Relaxed structures: HfZrGe2O8

In HfZrGe2O8, every Zr atom was replaced by Ti or Sn. Each began in the structure of HfZrGe2O8, and the atoms and the lattice relaxed within its symmetry.

HfZrGe2O8 (I-4), relaxed in r2SCAN (our DFT code):
{"group": "I-4", "cell": {"a": 4.863, "c": 10.557}, "sites": [["Ge", "2a", 0, 0, 0], ["Ge", "2d", 0, 0.5, 0.75], ["Hf", "2b", 0, 0, 0.5], ["O", "8g", 0.1711, 0.2325, 0.6679], ["O", "8g", 0.1734, 0.7327, 0.0812], ["Zr", "2c", 0, 0.5, 0.25]]}

HfZrGe2O8 (I-4), relaxed in BEEF-vdW (VASP):
{"group": "I-4", "cell": {"a": 4.909, "c": 10.696}, "sites": [["Ge", "2a", 0, 0, 0], ["Ge", "2d", 0, 0.5, 0.75], ["Hf", "2b", 0, 0, 0.5], ["O", "8g", 0.1726, 0.2309, 0.6683], ["O", "8g", 0.1756, 0.7311, 0.0804], ["Zr", "2c", 0, 0.5, 0.25]]}

HfTiGe2O8 (I-4), relaxed in BEEF-vdW (VASP):
{"group": "I-4", "cell": {"a": 4.824, "c": 10.582}, "sites": [["Ge", "2a", 0, 0, 0], ["Ge", "2d", 0, 0.5, 0.75], ["Hf", "2b", 0, 0, 0.5], ["O", "8g", 0.1809, 0.7326, 0.0828], ["O", "8g", 0.1878, 0.2239, 0.6719], ["Ti", "2c", 0, 0.5, 0.25]]}

HfSnGe2O8 (I-4), relaxed in r2SCAN (our DFT code):
{"group": "I-4", "cell": {"a": 4.831, "c": 10.634}, "sites": [["Ge", "2a", 0, 0, 0], ["Ge", "2d", 0, 0.5, 0.75], ["Hf", "2b", 0, 0, 0.5], ["O", "8g", 0.176, 0.2298, 0.6691], ["O", "8g", 0.1781, 0.7342, 0.0808], ["Sn", "2c", 0, 0.5, 0.25]]}

HfSnGe2O8 (I-4), relaxed in BEEF-vdW (VASP):
{"group": "I-4", "cell": {"a": 4.886, "c": 10.829}, "sites": [["Ge", "2a", 0, 0, 0], ["Ge", "2d", 0, 0.5, 0.75], ["Hf", "2b", 0, 0, 0.5], ["O", "8g", 0.176, 0.2293, 0.6688], ["O", "8g", 0.1817, 0.7339, 0.0795], ["Sn", "2c", 0, 0.5, 0.25]]}

HfTiGe2O8 (I-4), held on the lattice of HfZrGe2O8, relaxed in r2SCAN (our DFT code):
{"group": "I-4", "cell": {"a": 4.863, "c": 10.557}, "sites": [["Ge", "2a", 0, 0, 0], ["Ge", "2d", 0, 0.5, 0.75], ["Hf", "2b", 0, 0, 0.5], ["O", "8g", 0.1773, 0.7322, 0.0814], ["O", "8g", 0.1857, 0.2248, 0.6735], ["Ti", "2c", 0, 0.5, 0.25]]}

HfTiGe2O8 (I-4), held on the lattice of HfZrGe2O8, relaxed in BEEF-vdW (VASP):
{"group": "I-4", "cell": {"a": 4.909, "c": 10.697}, "sites": [["Ge", "2a", 0, 0, 0], ["Ge", "2d", 0, 0.5, 0.75], ["Hf", "2b", 0, 0, 0.5], ["O", "8g", 0.1815, 0.7324, 0.0805], ["O", "8g", 0.1875, 0.2231, 0.6736], ["Ti", "2c", 0, 0.5, 0.25]]}
